Crystal record: HfTaAl2 (Cmmm)

This crystal was derived from TiTaAl2 (Cmmm; itself made from TiAl by substitution) by replacing Ti by Hf.

How was it computed?
Structure relaxed by r2SCAN in our DFT code. Relaxed separately: PBEsol (our DFT code).

Computing times, on virtual CPUs of a shared AMD EPYC server
Method | k-points | One run
r2SCAN (our DFT code) | 8×8×13 | 48 s on 1 CPU
PBEsol (our DFT code) | 8×8×13 | 25 s on 1 CPU
SCAN (VASP) | 8×8×13 | not given
HSE06 (our DFT code) | 7×7×11 | 69 s on 4 CPUs
One run is the wall time to compute the 4-atom cell from scratch, at fixed geometry with those k-points, plus any analysis of its bands, orbitals and charges, which differs between methods.

The plasma energy is the unscreened one, from the bands' slopes on the Fermi surface, which was sampled on a fine grid of its own, and not on the k-mesh. It is not the plasmon's energy, which is shifted by transitions between bands. Among metals that have been measured, Drude fits to optical data mostly come within 10% of such values for simple and noble metals. They are up to about 40% lower for transition metals and their compounds, and lower still for strongly correlated ones. The mean over directions is a root mean square. Spin-orbit coupling can matter with Hf and Ta: in tests on metals with 5d elements, it lowered the plasma energy by 5% typically and 17% at most. The resistivity is only the part that phonons cause in a perfect, ordered crystal, by the Boltzmann equation with harmonic phonons and no thermal expansion. In tests, half of 74 compounds measured 1.1 to 2 times r2SCAN's value, or 1.2 to 2.1 times PBEsol's, in part from their defects. A quarter measured more, carbides often several times as much, and a few about a third less than was computed. Spin-orbit coupling is left out, and can matter with Hf or Ta: in tests with Ta, W, Re, Ir and Pt, leaving it out put the resistivity 4 to 36% low. The mean over directions is the inverse of the mean conductivity, and is near a polycrystal's value.

What does the calculation predict?
Property | r2SCAN | PBEsol
Formation energy (eV/atom) | −0.320 | −0.278
Volume per atom (Å³) | 17.48 | 17.23
Resistivity from phonons at 300 K (mean over directions), in μΩ cm | 17.5 | 19.7
Drude plasma energy (mean over directions), in eV | 5.66 | 5.64

It has no band gap in r2SCAN, and the states at the Fermi level are mainly Hf d and Ta d. It has none in HSE06 either.

What is known of its stability?
At 0 K, r2SCAN finds no imaginary vibration in a supercell of 80 atoms, though the machine-learned potential SevenNet-0 finds it unstable, with imaginary vibration in a supercell of 64 atoms (down to 30i cm⁻¹).

Where are the atoms?
data_HfTaAl2
_symmetry_space_group_name_H-M 'Cmmm'
_symmetry_Int_Tables_number 65
_cell_length_a 5.809
_cell_length_b 8.29
_cell_length_c 2.904
_cell_angle_alpha 90
_cell_angle_beta 90
_cell_angle_gamma 90
loop_
_atom_site_label
_atom_site_fract_x
_atom_site_fract_y
_atom_site_fract_z
Al1 0.25 0.25 0
Hf1 0 0 0.5
Ta1 0 0.5 0.5